Orthorhombic Ta2NbP3 from first principles

This crystal was built from Ta2NbN3 (Ima2; itself made from TaN by substitution) by replacing N by P.

How was it computed?
Structure relaxed by LDA in the program Quantum ESPRESSO.

Computing times, on virtual CPUs of a shared server
Method | k-points | One run
LDA (Quantum ESPRESSO) | 7×7×7 | 2.4 min on 16 CPUs
r2SCAN+rVV10 (VASP) | 7×7×7 | not given
One run is the wall time to compute the 12-atom cell from scratch, at fixed geometry with those k-points, plus any analysis of its bands, orbitals and charges, which differs between methods.

A machine-learned potential finds that this structure, once disturbed, distorts and gains at least 592 meV per atom. The density of states is a broadened average over interpolated bands, and can be 20% or more from the value at the Fermi level itself. The orbitals' densities at the program's own Fermi level add up to more than the LDA density of states. Two such values in three are over 10% too low, and some by half. The formation energy's elemental references include orthorhombic P.

Where are the atoms?
data_Ta2NbP3
_symmetry_space_group_name_H-M 'Ima2'
_symmetry_Int_Tables_number 46
_cell_length_a 6.388
_cell_length_b 10.58
_cell_length_c 6.112
_cell_angle_alpha 90
_cell_angle_beta 90
_cell_angle_gamma 90
loop_
_atom_site_label
_atom_site_fract_x
_atom_site_fract_y
_atom_site_fract_z
P1 0 0 0.1127
P2 0.0006 0.6937 0.1937
Nb1 0.25 0.333 0.4998
Ta1 0 0 0.5
Ta2 0.75 0.1664 0.0001

What does the calculation predict?
Property | LDA
Formation energy (eV/atom) | −0.432
Volume per atom (Å³) | 17.21
Density of states within 0.4 eV of E_F (states/eV per atom) | 0.36

It has no band gap in LDA, and the states at the Fermi level are mainly Ta d and Nb d. The machine-learned potential MACE-MPA-0 has no result, as it relaxes the crystal to another structure.